Bi2ScSbSe2Te4 (Pm)

Bi2ScSbSe2Te4 was built from BiSbSeTe2 (R3m; itself made from Bi2Te3 by substitution) by replacing 50% of the Sb by Sc in an ordered pattern.

Structure relaxed by PBE+D3(BJ) in the program VASP. Also run on that structure: the hybrid HSE06 (VASP). Relaxed separately: the machine-learned potential SevenNet-0+D3(BJ).

Computing times, on virtual CPUs of a shared server
Method | k-points | One run
PBE+D3(BJ) (VASP) | 6×4×3 | not given
MS2 (GPAW) | 6×4×3 | 9.2 min on 4 CPUs
HSE06 (VASP) | 3×2×2 | not given
SevenNet-0+D3(BJ) | n/a | under 1 s on 1 CPU
One run is the wall time to compute the 10-atom cell from scratch, at fixed geometry with those k-points, plus any analysis of its bands, orbitals and charges, which differs between methods.

Spin-orbit coupling is left out of the properties listed below, though the crystal holds Bi, Sb and Te.

Method | Band gap (eV) | Formation energy (eV/atom) | Volume per atom (Å³) | Bulk modulus (GPa)
PBE+D3(BJ) | 0.55 | −0.484 | 30.23 | n/a
HSE06 | 0.93 | n/a | n/a | n/a
SevenNet-0+D3(BJ) | n/a | −0.504 | 30.00 | 37

In PBE+D3(BJ) the gap is indirect; the valence edge is mainly Te p and Se p.

At 0 K, SevenNet-0+D3(BJ) finds no imaginary vibration in a supercell of 80 atoms.

{"space_group": "Pm (No. 6)", "abc_angstrom": [7.327, 4.183, 10.175], "angles": [90, 104.22, 90], "sites": [["Se", "1a", 0.7879, 0, 0.3636], ["Se", "1b", 0.2861, 0.5, 0.3639], ["Sc", "1b", 0.1113, 0.5, 0.8146], ["Sb", "1a", 0.5911, 0, 0.7847], ["Te", "1a", 0.0025, 0, 0.9894], ["Te", "1b", 0.4915, 0.5, 0.9935], ["Te", "1a", 0.1977, 0, 0.6419], ["Te", "1b", 0.7307, 0.5, 0.6314], ["Bi", "1b", 0.9046, 0.5, 0.2127], ["Bi", "1a", 0.3966, 0, 0.2044]]}